Orthorhombic Yb2Co3NiSi4 from first principles

Yb2Co3NiSi4 was modelled from YbNi2Si2 (I4/mmm) by replacing 75% of the Ni by Co in an ordered pattern.

The geometry is from PBEsol (our DFT code, 420 eV cutoff) under symmetry constraints. Single-point runs followed with the hybrid HSE06 (our DFT code). Values from the machine-learned potential MACE-MPA-0 follow a separate relaxation.

Computing times, on virtual CPUs of a shared AMD EPYC server
Method | k-points | One run
PBEsol (our DFT code) | 6×7×7 | 97 s on 2 CPUs
r2SCAN (VASP) | 6×7×7 | not given
TM (VASP) | 6×7×7 | not given
HSE06 (our DFT code) | 6×7×7 | 7.2 min on 8 CPUs
HSEsol (our DFT code) | 6×7×7 | 5.2 min on 8 CPUs
MACE-MPA-0 | n/a | under 1 s on 1 CPU
One run is the wall time to compute the 10-atom cell from scratch, at fixed geometry with those k-points, plus any analysis of its bands, orbitals and charges, which differs between methods.

The properties listed below are for a state with no moment on Co or Ni. HSE06 tends to make a metal's bands too wide and its moments too large, so a GGA is often nearer to measurement. The density of states is a broadened average over interpolated bands, and can be 20% or more from the value at the Fermi level itself.

{"space_group": "C222 (No. 21)", "abc_angstrom": [5.385, 9.724, 5.383], "angles": [90, 90, 90], "sites": [["Si", "8l", 0.2472, 0.1234, 0.2471], ["Co", "2b", 0, 0.5, 0], ["Co", "2d", 0, 0, 0.5], ["Co", "2a", 0, 0, 0], ["Ni", "2c", 0, 0.5, 0.5], ["Yb", "4k", 0.25, 0.25, 0.7486]]}

Method | Formation energy (eV/atom) | Volume per atom (Å³) | Bulk modulus (GPa) | Density of states within 0.4 eV of E_F (states/eV per atom)
PBEsol | −0.795 | 14.10 | n/a | 2.29
HSE06 | n/a | n/a | n/a | 0.35
MACE-MPA-0 | −0.697 | 14.89 | 115 | n/a

It has no band gap in PBEsol. It has none in HSE06 or HSEsol either. In VASP, PBEsol gives a density of states within 0.4 eV of E_F of 0.54 states/eV per atom.

At 0 K, MACE-MPA-0 finds no imaginary vibration in a supercell of 80 atoms. Its PBEsol energy of mixing from YbNi2Si2 and YbCo2Si2 in the I4/mmm structure is +7 meV/atom.